Crystal record: TaMnRuGa (F-43m)

The starting structure is a calculated one from the Open Quantum Materials Database.

Method
Structure relaxed by PBEsol in our DFT code. Also run on that structure: the hybrid HSE06 (our DFT code) and r2SCAN (VASP). Relaxed separately: the machine-learned potential PET-OMat-S.

Computing times, on virtual CPUs of a shared AMD EPYC server
Method | k-points | One run
PBEsol (our DFT code) | 11×11×11 | 31 s on 1 CPU
r2SCAN (VASP) | 11×11×11 | not given
r2SCAN-L (VASP) | 11×11×11 | not given
OFR2 (VASP) | 11×11×11 | not given
HSE06 (our DFT code) | 10×10×10 | 37 s on 8 CPUs
PET-OMat-S | n/a | under 1 s on 1 CPU
PBEsol+DMFT (w2dynamics) | 10×10×10 | not given
One run is the wall time to compute the 4-atom cell from scratch, at fixed geometry with those k-points, plus any analysis of its bands, orbitals and charges, which differs between methods. DMFT's k-points and times are for primitive cells, which can have fewer atoms, and one run covers its bands and all the iterations of its loop.

The formation energy's elemental references include antiferromagnetic fcc Mn. HSE06 tends to make a metal's bands too wide and its moments too large, so a GGA is often nearer to measurement. The density of states is a broadened average over interpolated bands, and can be 20% or more from the value at the Fermi level itself. The spins were started parallel, and another order may lie lower.

Structure
data_TaMnRuGa
_symmetry_space_group_name_H-M 'F-43m'
_symmetry_Int_Tables_number 216
_cell_length_a 6.035
_cell_length_b 6.035
_cell_length_c 6.035
_cell_angle_alpha 90
_cell_angle_beta 90
_cell_angle_gamma 90
loop_
_atom_site_label
_atom_site_fract_x
_atom_site_fract_y
_atom_site_fract_z
Mn1 0.25 0.25 0.25
Ga1 0 0 0.5
Ru1 0.25 0.25 0.75
Ta1 0 0 0

Stability
At 0 K, PBEsol finds no imaginary vibration at the zone centre.

Properties
Formation energy (eV/atom): PBEsol gives −0.344, PET-OMat-S gives −0.335
Spin moment per atom (μB): PBEsol gives 0.22, HSE06 gives 0.25, r2SCAN gives 0.24
Volume per atom (Å³): PBEsol gives 13.74, PET-OMat-S gives 14.25
Bulk modulus (GPa): PBEsol gives 242, PET-OMat-S gives 217
Density of states at E_F (states/eV per atom): PBEsol gives 0.84, HSE06 gives 0.43, r2SCAN gives 0.70
Shear modulus (GPa): PBEsol gives 107, PET-OMat-S gives 89

It has no band gap in PBEsol, and the states at the Fermi level are mainly Mn d. It has none in HSE06 either. Dynamical mean-field theory (PBEsol+DMFT in w2dynamics; U = 6 eV and J = 0.76 eV on Mn d; U = 4.7 eV and J = 0.62 eV on Ru d) describes the paramagnet at 600 K. Such results depend on U and J. The paramagnet is a metal whose quasiparticles are damped, so its mass enhancement is rough. It has a mass enhancement of 1.8 and unscreened d moments of up to 1.0 μB.